Relaxed structures: V2WTi

Films of V2WTi with (110) faces were cut to different thicknesses. Each has the bulk's composition, and bare surfaces. The in-plane lattice was held at the bulk's, and all atoms relaxed.

The (110) surface of V2WTi (Fm-3m), 4.3 Å film, relaxed in PBEsol (VASP):
8
Lattice="4.3281 0 0 0 6.1209 0 0 0 15.163" pbc="T T F"
Ti 2.164 0 6.35
W 2.164 3.06 6.643
V 0 1.627 6.701
V 0 4.494 6.701
W 0 0 8.52
V 2.164 1.433 8.462
V 2.164 4.688 8.462
Ti 0 3.06 8.813

The (110) surface of V2WTi (Fm-3m), 6.5 Å film, relaxed in PBEsol (VASP):
12
Lattice="4.3281 0 0 0 6.1209 0 0 0 17.3259" pbc="T T F"
Ti 2.164 0 6.43
V 0 1.57 6.615
W 2.164 3.06 6.617
V 0 4.551 6.615
W 0 0 8.663
V 2.164 1.529 8.663
Ti 0 3.06 8.663
V 2.164 4.592 8.663
V 0 1.57 10.711
W 2.164 3.06 10.709
V 0 4.551 10.711
Ti 2.164 0 10.896

The (110) surface of V2WTi (Fm-3m), 8.7 Å film, relaxed in PBEsol (VASP):
16
Lattice="4.3281 0 0 0 6.1209 0 0 0 19.4889" pbc="T T F"
Ti 2.164 0 6.451
V 0 1.573 6.635
V 0 4.548 6.635
W 2.164 3.06 6.664
W 0 0 8.646
V 2.164 1.543 8.643
V 2.164 4.578 8.643
Ti 0 3.06 8.705
Ti 2.164 0 10.784
V 0 1.517 10.845
W 2.164 3.06 10.843
V 0 4.603 10.845
W 0 0 12.825
V 2.164 1.487 12.853
V 2.164 4.633 12.853
Ti 0 3.06 13.038
